Crystal record: Ba2CaBiO6 (R-3)

The starting structure is a calculated one from the Open Quantum Materials Database.

The geometry is from r2SCAN (our DFT code, 500 eV cutoff) under symmetry constraints. Single-point runs followed with the hybrid HSE06 (our DFT code). Values from PBEsol (our DFT code) and the machine-learned potential MACE-MPA-0 follow a separate relaxation.

Computing times, on virtual CPUs of a shared AMD EPYC server
Method | k-points | One run
r2SCAN (our DFT code) | 7×7×7 | 70 s on 1 CPU
r2SCAN (VASP) | 7×7×7 | not given
PBEsol (our DFT code) | 7×7×7 | 39 s on 1 CPU
r2SCAN+D3(BJ) (our DFT code) | 7×7×7 | 41 s on 1 CPU
HSE06 (our DFT code) | 7×7×7 | 51 s on 8 CPUs
HISS (our DFT code) | 7×7×7 | 50 s on 8 CPUs
MACE-MPA-0 | n/a | under 1 s on 1 CPU
One run is the wall time to compute the 10-atom cell from scratch, at fixed geometry with those k-points, plus any analysis of its bands, orbitals and charges, which differs between methods.

HSE06 tends to make a metal's bands too wide and its moments too large, so a GGA is often nearer to measurement. The density of states is a broadened average over interpolated bands, and can be 20% or more from the value at the Fermi level itself.

The crystal is trigonal (R-3). Its primitive cell in fractional coordinates:
a, b, c = 6.075, 6.075, 6.075 Å; α, β, γ = 60.83°, 60.83°, 60.83°
O 0.2644 0.6848 0.7926
O 0.7356 0.3152 0.2074
O 0.7926 0.2644 0.6848
O 0.2074 0.7356 0.3152
O 0.6848 0.7926 0.2644
O 0.3152 0.2074 0.7356
Ca 0 0 0
Ba 0.2509 0.2509 0.2509
Ba 0.7491 0.7491 0.7491
Bi 0.5 0.5 0.5

Property | Method and value
Formation energy (eV/atom) | r2SCAN gives −2.242, PBEsol gives −2.121, MACE-MPA-0 gives −2.209
Volume per atom (Å³) | r2SCAN gives 16.15, PBEsol gives 15.88, MACE-MPA-0 gives 17.10
Density of states at E_F (states/eV per atom) | r2SCAN gives 0.92, HSE06 gives 0.78, PBEsol gives 0.87
Highest phonon at Γ (cm⁻¹) | PBEsol gives 620, MACE-MPA-0 gives 593

It has no band gap in r2SCAN, and the states at the Fermi level are mainly O p. It has none in HSE06 or HISS either.

At 0 K, PBEsol finds a vibration that is very soft or unstable.